Magnetic moments of NdHoFeSi2 (C2/m)

The starting structure is that of Ho2CoSi2 (C2/m), with the Ho on one of its sites replaced by Nd, and Co replaced by Fe.

VASP relaxed the atoms and the lattice in PBE, with PBE PAW potentials (Si, Fe_pv, Nd_3, Ho_3), a 520 eV cutoff, Gaussian smearing of 0.1 eV and 7×7×3 k-points along the computed cell's own vectors. The spins are collinear and spin–orbit coupling is left out, so no moment has an orbital part. An atom's moment is the part within a sphere round it, so the atoms' moments needn't add up to the cell's. In a test, such moments on V to Ni lay typically 0.2 to 0.4 μB from measured ordered moments. In a test, a search of spin orders like the one below ended with antiparallel spins for three in four known antiferromagnets, and with parallel ones for seven in eight ferromagnets.

Computing times, on virtual CPUs of a shared server
Method | k-points | Work | Runs | Total CPU time
PBE (VASP) | 7×7×3 | 1 cell of 10 atoms, relaxed | 8 | 9.7 h
A total includes any relaxation, mostly from another method's geometry, and further runs for band edges, spin states, other properties or references, whose cells and meshes can differ.

The 4f electrons of Nd are frozen in the core, as in Nd³⁺, so no computed moment includes theirs. By Hund's rules the free ion has 3.27 μB, from spin and orbit together, and a crystal's field can lower that. The 4f electrons of Ho are frozen in the core, as in Ho³⁺, so no computed moment includes theirs. By Hund's rules the free ion has 10 μB, from spin and orbit together, and a crystal's field can lower that. The PBE formation energy is against the pure elements, each relaxed by the same method, and has no fitted corrections. In a test on known compounds, such values lay typically 0.05 eV per atom from measured enthalpies, and over 0.18 in one case of ten. It doesn't show whether the crystal is stable against other compounds.

The crystal is monoclinic (C2/m). Its 10-atom cell in fractional coordinates:
a, b, c = 5.734, 5.734, 10.1 Å; α, β, γ = 116.98°, 116.98°, 42.62°
Si 0.3423 0.3423 0.4357
Si 0.6577 0.6577 0.5643
Si 0.507 0.507 0.1333
Si 0.493 0.493 0.8667
Fe 0.2712 0.2712 0.6199
Fe 0.7288 0.7288 0.3801
Nd 0.1935 0.1935 0.1044
Nd 0.8065 0.8065 0.8956
Ho 0.0051 0.0051 0.332
Ho 0.9949 0.9949 0.668

Spin moments in μB, without the 4f electrons of Nd and Ho, in the same order of atoms:
PBE: 0.00 0.00 0.00 0.00 0.78 −0.78 0.02 −0.02 0.01 −0.01

Net spin moment of the 10-atom cell, without the 4f electrons of Nd and Ho: PBE gives 0.00 μB
Formation energy: PBE gives −0.652 eV/atom
Volume: PBE gives 19.64 Å³ per atom

In PBE the state given has antiparallel spins that cancel, and no gap or one of under 0.1 eV. Its spins started with sizes of 3 μB on Fe. The crystal was first relaxed from a start with parallel spins, and two other patterns of signs were then tried at that geometry. The lower lay 2 meV per atom of Fe below the first state, so it was relaxed in its turn and is the one given. The first had no atom with a moment of 0.1 μB or more, with a net moment of 0.01 μB for this cell. So small a difference leaves the true order open. The relaxation kept the symmetry of the atoms and their starting spins. Any distortions of under 0.02 Å were then averaged out.